Relaxed structures: Fe5SiAs

Biaxial strain was applied to Fe5SiAs in the (001) plane. Positive strain is tensile. Indices refer to the conventional cell of the ordered crystal (P4/mmm). The atoms and the rest of the lattice relaxed, so that the only stress is the imposed one.

Fe5SiAs (P4/mmm), -1% biaxial strain in the (001) plane, spin-polarized, relaxed in PBEsol:
{"group": "P4/mmm", "cell": {"a": 3.667, "c": 6.175}, "sites": [["As", "1b", 0, 0, 0.5], ["Fe", "1a", 0, 0, 0], ["Fe", "4i", 0, 0.5, 0.258], ["Si", "1c", 0.5, 0.5, 0]]}

Fe5SiAs (P4/mmm), -2% biaxial strain in the (001) plane, spin-polarized, relaxed in PBEsol:
{"group": "P4/mmm", "cell": {"a": 3.63, "c": 6.302}, "sites": [["As", "1b", 0, 0, 0.5], ["Fe", "1a", 0, 0, 0], ["Fe", "4i", 0, 0.5, 0.2582], ["Si", "1c", 0.5, 0.5, 0]]}

Fe5SiAs (P4/mmm), -3% biaxial strain in the (001) plane, spin-polarized, relaxed in PBEsol:
{"group": "P4/mmm", "cell": {"a": 3.593, "c": 6.441}, "sites": [["As", "1b", 0, 0, 0.5], ["Fe", "1a", 0, 0, 0], ["Fe", "4i", 0, 0.5, 0.2587], ["Si", "1c", 0.5, 0.5, 0]]}

Fe5SiAs (P4/mmm), -3% biaxial strain in the (001) plane, other dimensions held, spin-polarized, relaxed in PBEsol:
{"group": "P4/mmm", "cell": {"a": 3.593, "c": 6.063}, "sites": [["As", "1b", 0, 0, 0.5], ["Fe", "1a", 0, 0, 0], ["Fe", "4i", 0, 0.5, 0.2597], ["Si", "1c", 0.5, 0.5, 0]]}
